Relaxed structures: Co2AgAl3

In Co2AgAl3, a fraction x of the Co atoms was replaced by Ni. Every composition used one cell of 12 atoms with 4 of these sites, and the atoms and the lattice relaxed.

Co2AgAl3 (P4/mmm), relaxed in AM05 (VASP):
{"group": "P4/mmm", "cell": {"a": 2.823, "c": 9.631}, "sites": [["Ag", "1a", 0, 0, 0], ["Al", "1d", 0.5, 0.5, 0.5], ["Al", "2h", 0.5, 0.5, 0.2057], ["Co", "2g", 0, 0, 0.3495]]}

Co2AgAl3 (P4/mmm), relaxed in mBEEF (VASP):
{"group": "P4/mmm", "cell": {"a": 2.804, "c": 9.697}, "sites": [["Ag", "1a", 0, 0, 0], ["Al", "1d", 0.5, 0.5, 0.5], ["Al", "2h", 0.5, 0.5, 0.2061], ["Co", "2g", 0, 0, 0.3503]]}

Co2AgAl3 (P4/mmm), relaxed in HISS (our DFT code):
{"group": "P4/mmm", "cell": {"a": 2.763, "c": 10.102}, "sites": [["Ag", "1a", 0, 0, 0], ["Al", "1d", 0.5, 0.5, 0.5], ["Al", "2h", 0.5, 0.5, 0.2171], ["Co", "2g", 0, 0, 0.3546]]}

Co2AgAl3 (P4/mmm), relaxed in HSE06 (our DFT code):
{"group": "P4/mmm", "cell": {"a": 2.771, "c": 10.148}, "sites": [["Ag", "1a", 0, 0, 0], ["Al", "1d", 0.5, 0.5, 0.5], ["Al", "2h", 0.5, 0.5, 0.2148], ["Co", "2g", 0, 0, 0.3542]]}

Co2AgAl3 (P4/mmm), relaxed in LDA (CP2K):
{"group": "P4/mmm", "cell": {"a": 2.79, "c": 9.57}, "sites": [["Ag", "1a", 0, 0, 0], ["Al", "1d", 0.5, 0.5, 0.5], ["Al", "2h", 0.5, 0.5, 0.2074], ["Co", "2g", 0, 0, 0.3503]]}

Co3NiAg2Al6 (I4mm), spin-polarized, relaxed in PBEsol (our DFT code):
{"group": "I4mm", "cell": {"a": 4.035, "c": 19.009}, "sites": [["Ag", "2a", 0, 0, 0.501], ["Ag", "2a", 0, 0, 0.998], ["Al", "4b", 0, 0.5, 0.102], ["Al", "4b", 0, 0.5, 0.2508], ["Al", "4b", 0, 0.5, 0.3972], ["Co", "2a", 0, 0, 0.3262], ["Co", "2a", 0, 0, 0.6738], ["Co", "2a", 0, 0, 0.8256], ["Ni", "2a", 0, 0, 0.1754]]}

Co3NiAg2Al6 (I4mm), spin-polarized, relaxed in HISS (our DFT code) (doubtful):
{"group": "I4mm", "cell": {"a": 4.136, "c": 18.681}, "sites": [["Ag", "2a", 0, 0, 0.4997], ["Ag", "2a", 0, 0, 0.9988], ["Al", "4b", 0, 0.5, 0.1006], ["Al", "4b", 0, 0.5, 0.2515], ["Al", "4b", 0, 0.5, 0.398], ["Co", "2a", 0, 0, 0.3286], ["Co", "2a", 0, 0, 0.6724], ["Co", "2a", 0, 0, 0.8282], ["Ni", "2a", 0, 0, 0.172]]}

CoNiAgAl3 (I4/mmm), relaxed in PBEsol (our DFT code):
{"group": "I4/mmm", "cell": {"a": 4.051, "c": 18.971}, "sites": [["Ag", "2a", 0, 0, 0], ["Ag", "2b", 0, 0, 0.5], ["Al", "4d", 0, 0.5, 0.25], ["Al", "8g", 0, 0.5, 0.1019], ["Co", "4e", 0, 0, 0.173], ["Ni", "4e", 0, 0, 0.3244]]}

CoNiAgAl3 (I4/mmm), relaxed in AM05 (VASP):
{"group": "I4/mmm", "cell": {"a": 4.054, "c": 18.902}, "sites": [["Ag", "2a", 0, 0, 0], ["Ag", "2b", 0, 0, 0.5], ["Al", "4d", 0, 0.5, 0.25], ["Al", "8g", 0, 0.5, 0.1016], ["Co", "4e", 0, 0, 0.173], ["Ni", "4e", 0, 0, 0.3245]]}

CoNiAgAl3 (I4/mmm), relaxed in mBEEF (VASP):
{"group": "I4/mmm", "cell": {"a": 4.047, "c": 18.826}, "sites": [["Ag", "2a", 0, 0, 0], ["Ag", "2b", 0, 0, 0.5], ["Al", "4d", 0, 0.5, 0.25], ["Al", "8g", 0, 0.5, 0.1016], ["Co", "4e", 0, 0, 0.1731], ["Ni", "4e", 0, 0, 0.3247]]}

CoNiAgAl3 (I4/mmm), relaxed in HISS (our DFT code):
{"group": "I4/mmm", "cell": {"a": 3.94, "c": 20.089}, "sites": [["Ag", "2a", 0, 0, 0], ["Ag", "2b", 0, 0, 0.5], ["Al", "4d", 0, 0.5, 0.25], ["Al", "8g", 0, 0.5, 0.105], ["Co", "4e", 0, 0, 0.1751], ["Ni", "4e", 0, 0, 0.3228]]}

CoNiAgAl3 (I4/mmm), relaxed in HSE06 (our DFT code):
{"group": "I4/mmm", "cell": {"a": 3.958, "c": 20.107}, "sites": [["Ag", "2a", 0, 0, 0], ["Ag", "2b", 0, 0, 0.5], ["Al", "4d", 0, 0.5, 0.25], ["Al", "8g", 0, 0.5, 0.1044], ["Co", "4e", 0, 0, 0.1748], ["Ni", "4e", 0, 0, 0.3229]]}

CoNiAgAl3 (I4/mmm), relaxed in LDA (CP2K):
{"group": "I4/mmm", "cell": {"a": 4.004, "c": 18.789}, "sites": [["Ag", "2a", 0, 0, 0], ["Ag", "2b", 0, 0, 0.5], ["Al", "4d", 0, 0.5, 0.25], ["Al", "8g", 0, 0.5, 0.1025], ["Co", "4e", 0, 0, 0.1733], ["Ni", "4e", 0, 0, 0.324]]}

CoNi3Ag2Al6 (I4mm), relaxed in PBEsol (our DFT code):
{"group": "I4mm", "cell": {"a": 4.054, "c": 19.039}, "sites": [["Ag", "2a", 0, 0, 0.5008], ["Ag", "2a", 0, 0, 0.9985], ["Al", "4b", 0, 0.5, 0.1011], ["Al", "4b", 0, 0.5, 0.2509], ["Al", "4b", 0, 0.5, 0.3979], ["Co", "2a", 0, 0, 0.827], ["Ni", "2a", 0, 0, 0.1742], ["Ni", "2a", 0, 0, 0.325], ["Ni", "2a", 0, 0, 0.6749]]}

CoNi3Ag2Al6 (I4mm), relaxed in HISS (our DFT code):
{"group": "I4mm", "cell": {"a": 4.031, "c": 19.308}, "sites": [["Ag", "2a", 0, 0, 0.5019], ["Ag", "2a", 0, 0, 0.998], ["Al", "4b", 0, 0.5, 0.1038], ["Al", "4b", 0, 0.5, 0.2508], ["Al", "4b", 0, 0.5, 0.395], ["Co", "2a", 0, 0, 0.8267], ["Ni", "2a", 0, 0, 0.1744], ["Ni", "2a", 0, 0, 0.3243], ["Ni", "2a", 0, 0, 0.6756]]}

Ni2AgAl3 (P4/mmm), relaxed in r2SCAN (our DFT code):
{"group": "P4/mmm", "cell": {"a": 2.858, "c": 9.706}, "sites": [["Ag", "1a", 0, 0, 0], ["Al", "1d", 0.5, 0.5, 0.5], ["Al", "2h", 0.5, 0.5, 0.2051], ["Ni", "2g", 0, 0, 0.3502]]}

Ni2AgAl3 (P4/mmm), relaxed in PBEsol (our DFT code):
{"group": "P4/mmm", "cell": {"a": 2.874, "c": 9.519}, "sites": [["Ag", "1a", 0, 0, 0], ["Al", "1d", 0.5, 0.5, 0.5], ["Al", "2h", 0.5, 0.5, 0.2022], ["Ni", "2g", 0, 0, 0.3484]]}

Ni2AgAl3 (P4/mmm), relaxed in AM05 (VASP):
{"group": "P4/mmm", "cell": {"a": 2.876, "c": 9.494}, "sites": [["Ag", "1a", 0, 0, 0], ["Al", "1d", 0.5, 0.5, 0.5], ["Al", "2h", 0.5, 0.5, 0.2016], ["Ni", "2g", 0, 0, 0.3482]]}

Ni2AgAl3 (P4/mmm), relaxed in HISS (our DFT code):
{"group": "P4/mmm", "cell": {"a": 2.875, "c": 9.561}, "sites": [["Ag", "1a", 0, 0, 0], ["Al", "1d", 0.5, 0.5, 0.5], ["Al", "2h", 0.5, 0.5, 0.2071], ["Ni", "2g", 0, 0, 0.3488]]}

Ni2AgAl3 (P4/mmm), relaxed in HSE06 (our DFT code):
{"group": "P4/mmm", "cell": {"a": 2.859, "c": 9.771}, "sites": [["Ag", "1a", 0, 0, 0], ["Al", "1d", 0.5, 0.5, 0.5], ["Al", "2h", 0.5, 0.5, 0.207], ["Ni", "2g", 0, 0, 0.3501]]}
